Relaxed structures: Mo7Co6

A uniaxial stress strained Mo7Co6 along [1-100]. Positive strain is tensile. The atoms and the rest of the lattice relaxed, so that the only stress is the imposed one.

Mo7Co6 (R-3m), +1.5% uniaxial strain along [1-100], relaxed in r2SCAN:
{"group": "C2/m", "cell": {"a": 8.374, "b": 4.729, "c": 8.957, "beta": 108.08}, "sites": [["Co", "4i", 0.0922, 0, 0.7654], ["Co", "8j", 0.1639, 0.2547, 0.2362], ["Mo", "2a", 0, 0, 0], ["Mo", "4i", 0.0489, 0.5, 0.6466], ["Mo", "4i", 0.1526, 0.5, 0.9576], ["Mo", "4i", 0.1647, 0, 0.4938]]}

Mo7Co6 (R-3m), +1.5% uniaxial strain along [1-100], relaxed in PBEsol:
{"group": "C2/m", "cell": {"a": 8.332, "b": 4.709, "c": 8.92, "beta": 108.07}, "sites": [["Co", "4i", 0.092, 0, 0.7653], ["Co", "8j", 0.1639, 0.2546, 0.2365], ["Mo", "2a", 0, 0, 0], ["Mo", "4i", 0.0487, 0.5, 0.6458], ["Mo", "4i", 0.1523, 0.5, 0.9566], ["Mo", "4i", 0.1643, 0, 0.4932]]}

Mo7Co6 (R-3m), +1.5% uniaxial strain along [1-100], relaxed in HSE06:
{"group": "C2/m", "cell": {"a": 8.334, "b": 4.699, "c": 8.905, "beta": 108.1}, "sites": [["Co", "4i", 0.0923, 0, 0.7654], ["Co", "8j", 0.1641, 0.255, 0.2355], ["Mo", "2a", 0, 0, 0], ["Mo", "4i", 0.0498, 0.5, 0.6493], ["Mo", "4i", 0.1533, 0.5, 0.9595], ["Mo", "4i", 0.1663, 0, 0.4968]]}

Mo7Co6 (R-3m), +3% uniaxial strain along [1-100], relaxed in r2SCAN:
{"group": "C2/m", "cell": {"a": 8.497, "b": 4.7, "c": 8.946, "beta": 108.3}, "sites": [["Co", "4i", 0.0926, 0, 0.7663], ["Co", "8j", 0.1643, 0.2546, 0.2364], ["Mo", "2a", 0, 0, 0], ["Mo", "4i", 0.0488, 0.5, 0.6464], ["Mo", "4i", 0.1529, 0.5, 0.9575], ["Mo", "4i", 0.1649, 0, 0.4937]]}

Mo7Co6 (R-3m), +3% uniaxial strain along [1-100], relaxed in PBEsol:
{"group": "C2/m", "cell": {"a": 8.455, "b": 4.681, "c": 8.908, "beta": 108.29}, "sites": [["Co", "4i", 0.0924, 0, 0.7661], ["Co", "8j", 0.1643, 0.2544, 0.2368], ["Mo", "2a", 0, 0, 0], ["Mo", "4i", 0.0486, 0.5, 0.6457], ["Mo", "4i", 0.1527, 0.5, 0.9568], ["Mo", "4i", 0.1644, 0, 0.4934]]}

Mo7Co6 (R-3m), +3% uniaxial strain along [1-100], relaxed in HSE06:
{"group": "C2/m", "cell": {"a": 8.457, "b": 4.669, "c": 8.898, "beta": 108.34}, "sites": [["Co", "4i", 0.0928, 0, 0.7664], ["Co", "8j", 0.1644, 0.2549, 0.2355], ["Mo", "2a", 0, 0, 0], ["Mo", "4i", 0.0499, 0.5, 0.649], ["Mo", "4i", 0.1537, 0.5, 0.9592], ["Mo", "4i", 0.1668, 0, 0.4964]]}

Mo7Co6 (R-3m), +4.5% uniaxial strain along [1-100], relaxed in r2SCAN:
{"group": "C2/m", "cell": {"a": 8.621, "b": 4.679, "c": 8.931, "beta": 108.53}, "sites": [["Co", "4i", 0.0928, 0, 0.767], ["Co", "8j", 0.1649, 0.2546, 0.2366], ["Mo", "2a", 0, 0, 0], ["Mo", "4i", 0.0487, 0.5, 0.6462], ["Mo", "4i", 0.1536, 0.5, 0.9581], ["Mo", "4i", 0.1652, 0, 0.4938]]}

Mo7Co6 (R-3m), +4.5% uniaxial strain along [1-100], relaxed in PBEsol:
{"group": "C2/m", "cell": {"a": 8.578, "b": 4.66, "c": 8.892, "beta": 108.51}, "sites": [["Co", "4i", 0.0927, 0, 0.7669], ["Co", "8j", 0.1648, 0.2544, 0.237], ["Mo", "2a", 0, 0, 0], ["Mo", "4i", 0.0486, 0.5, 0.6456], ["Mo", "4i", 0.1534, 0.5, 0.9575], ["Mo", "4i", 0.1645, 0, 0.4936]]}

Mo7Co6 (R-3m), +4.5% uniaxial strain along [1-100], relaxed in HSE06:
{"group": "C2/m", "cell": {"a": 8.58, "b": 4.649, "c": 8.886, "beta": 108.57}, "sites": [["Co", "4i", 0.093, 0, 0.767], ["Co", "8j", 0.165, 0.2549, 0.2354], ["Mo", "2a", 0, 0, 0], ["Mo", "4i", 0.0499, 0.5, 0.6486], ["Mo", "4i", 0.1544, 0.5, 0.9596], ["Mo", "4i", 0.1674, 0, 0.4963]]}

Mo7Co6 (R-3m), +4.5% uniaxial strain along [1-100], other dimensions held, relaxed in r2SCAN:
{"group": "C2/m", "cell": {"a": 8.621, "b": 4.763, "c": 9.005, "beta": 108.61}, "sites": [["Co", "4i", 0.0926, 0, 0.7663], ["Co", "8j", 0.1644, 0.2547, 0.2365], ["Mo", "2a", 0, 0, 0], ["Mo", "4i", 0.049, 0.5, 0.6466], ["Mo", "4i", 0.1531, 0.5, 0.9581], ["Mo", "4i", 0.1651, 0, 0.4937]]}

Mo7Co6 (R-3m), +4.5% uniaxial strain along [1-100], other dimensions held, relaxed in PBEsol:
{"group": "C2/m", "cell": {"a": 8.578, "b": 4.739, "c": 8.972, "beta": 108.58}, "sites": [["Co", "4i", 0.0925, 0, 0.7662], ["Co", "8j", 0.1643, 0.2545, 0.237], ["Mo", "2a", 0, 0, 0], ["Mo", "4i", 0.0488, 0.5, 0.646], ["Mo", "4i", 0.1528, 0.5, 0.9574], ["Mo", "4i", 0.1646, 0, 0.4933]]}

Mo7Co6 (R-3m), +4.5% uniaxial strain along [1-100], other dimensions held, relaxed in HSE06:
{"group": "C2/m", "cell": {"a": 8.58, "b": 4.74, "c": 8.946, "beta": 108.65}, "sites": [["Co", "4i", 0.0927, 0, 0.7661], ["Co", "8j", 0.1645, 0.2551, 0.2351], ["Mo", "2a", 0, 0, 0], ["Mo", "4i", 0.0501, 0.5, 0.6494], ["Mo", "4i", 0.1537, 0.5, 0.9592], ["Mo", "4i", 0.1673, 0, 0.4966]]}
